Computed properties of NbWTiC3 (Amm2)

This crystal was derived from NbWMoC3 (Amm2; itself made from WC by substitution) by replacing Mo by Ti.

We optimised the atoms and lattice with plane-wave r2SCAN in our DFT code, keeping the symmetry. For comparison we relaxed it with the hybrid HSE06 (our DFT code).

Computing times, on virtual CPUs of a shared AMD EPYC server
Method | k-points | One run
r2SCAN (our DFT code) | 13×12×12 | 2 min on 1 CPU
MS-B86bl (VASP) | 13×12×12 | not given
LAK (VASP) | 13×12×12 | not given
HSE06 (our DFT code) | 11×10×10 | 52 s on 8 CPUs
HISS (our DFT code) | 11×10×10 | 51 s on 8 CPUs
One run is the wall time to compute the 6-atom cell from scratch, at fixed geometry with those k-points, plus any analysis of its bands, orbitals and charges, which differs between methods.

The formation energy's elemental references include diamond-cubic C. The plasma energy is the unscreened one, from the bands' slopes on the Fermi surface, which was sampled on a fine grid of its own, and not on the k-mesh. It is not the plasmon's energy, which is shifted by transitions between bands. Among metals that have been measured, Drude fits to optical data mostly come within 10% of such values for simple and noble metals. They are up to about 40% lower for transition metals and their compounds, and lower still for strongly correlated ones. The mean over directions is a root mean square. Spin-orbit coupling can matter with W: in tests on metals with 5d elements, it lowered the plasma energy by 5% typically and 17% at most. The product ρλ of resistivity and mean free path follows from the Fermi surface alone, which was sampled on a fine grid of its own, and not on the k-mesh. It assumes one mean free path λ for all electrons, and gives neither ρ nor λ by itself. The smaller it is, the less resistivity a thin film's or wire's surfaces add. As a guide to real films it is rough: among metals that have been measured, fits to resistivity against thickness match it for some, and are larger for most, at times tenfold. The mean over directions is a harmonic one. Spin-orbit coupling can matter with W: in tests on W and Pt, it raised ρλ by 10 to 25%. HSE06 tends to make a metal's bands too wide and its moments too large, so a GGA is often nearer to measurement.

Property | r2SCAN | HSE06
Formation energy (eV/atom) | −0.211 | −0.157
Volume per atom (Å³) | 10.93 | 10.79
Drude plasma energy (mean over directions), in eV | 3.58 | n/a
Resistivity times mean free path, ρλ (mean over directions), in 10⁻¹⁶ Ω m² | 11.7 | n/a

It has no band gap in r2SCAN, and the states at the Fermi level are mainly Ti d, W d and Nb d. It has none in HSE06 or HISS either. The machine-learned potential PET-MAD-S 1.6 disagrees on the formation energy, giving −0.339 eV/atom.

At 0 K, r2SCAN finds an imaginary vibration in a supercell of 750 atoms, which may only come from too few k-points, though PBEsol in our DFT code finds no imaginary vibration in a supercell of 750 atoms.

{"space_group": "Amm2 (No. 38)", "abc_angstrom": [2.814, 2.985, 15.617], "angles": [90, 90, 90], "sites": [["C", "2b", 0.5, 0, 0.4415], ["C", "2b", 0.5, 0, 0.7814], ["C", "2b", 0.5, 0, 0.1108], ["Nb", "2a", 0, 0, 0.6679], ["Ti", "2a", 0, 0, 0.9952], ["W", "2a", 0, 0, 0.3366]]}